Monoclinic C5H5ClIP from first principles

This crystal was derived from C5H5ClIN (P21/m) by replacing N by P.

How was it computed?
The geometry is from r2SCAN+D3(BJ) (our DFT code, 500 eV cutoff) under symmetry constraints. Single-point runs followed with the hybrid HSE06+D3(BJ) (VASP).

Computing times, on virtual CPUs of a shared AMD EPYC server
Method | k-points | One run
r2SCAN+D3(BJ) (our DFT code) | 3×4×3 | 72 s on 1 CPU
r2SCAN+D3(BJ) (VASP) | 3×4×3 | not given
r2SCAN+D3(BJ)-ATM (our DFT code) | 3×4×3 | 48 s on 1 CPU
DD-r2SCANH (VASP) | 2×2×2 | not given
HSE06+D3(BJ) (VASP) | 3×3×3 | not given
One run is the wall time to compute the 26-atom cell from scratch, at fixed geometry with those k-points, plus any analysis of its bands, orbitals and charges, which differs between methods. One run of DD-r2SCANH (VASP) leaves out the run for its permittivity. Semilocal runs correct the energies, forces and stresses of HSE06+D3(BJ) (VASP) for a coarse k-mesh, and a single run's time leaves them out.

An atom moved by 1.4 Å as the cell relaxed, so its bonds may not be those that it was built with. A machine-learned potential finds that this structure, once disturbed, distorts and gains at least 8 meV per atom. Spin-orbit coupling is left out of the properties listed below, though the crystal holds I. The formation energy's elemental references include diamond-cubic C, the I2 molecule and orthorhombic P. The HSE06+D3(BJ) k-mesh is coarse, which can put its gap about 0.05 eV off.

Where are the atoms?
data_C5H5ClIP
_symmetry_space_group_name_H-M 'P21/m'
_symmetry_Int_Tables_number 11
_cell_length_a 7.808
_cell_length_b 6.45
_cell_length_c 8.428
_cell_angle_alpha 90
_cell_angle_beta 99.68
_cell_angle_gamma 90
loop_
_atom_site_label
_atom_site_fract_x
_atom_site_fract_y
_atom_site_fract_z
H1 0.186 0.25 0.5154
H2 0.3313 0.25 0.7936
H3 0.2823 0.25 0.1555
H4 0.3251 0.75 0.3665
H5 0.1274 0.75 0.5613
C1 0.1072 0.25 0.6099
C2 0.1903 0.25 0.7686
C3 0.1293 0.75 0.1588
C4 0.1862 0.75 0.3237
C5 0.0727 0.75 0.4343
P1 0.0867 0.25 0.9338
Cl1 0.2836 0.75 0.0324
I1 0.4603 0.25 0.2963

What is known of its stability?
At 0 K, rVV10 in our DFT code finds no imaginary vibration at the zone centre, though the machine-learned potential PET-OMAD-S+D3(BJ) finds almost no stiffness against one strain.

What does the calculation predict?
Property | Method and value
Band gap (eV) | r2SCAN+D3(BJ) gives 3.23, HSE06+D3(BJ) gives 3.86
Formation energy (eV/atom) | r2SCAN+D3(BJ) gives −0.023
Volume per atom (Å³) | r2SCAN+D3(BJ) gives 16.09

In r2SCAN+D3(BJ) the gap is direct; the valence edge is mainly C p and P p; the conduction edge is mainly C p and P p. The machine-learned potential PET-OMAD-S+D3(BJ) disagrees on the volume per atom, giving 14.58 Å³. The hybrid DD-r2SCANH in the program VASP disagrees on the band gap, giving 5.11 eV.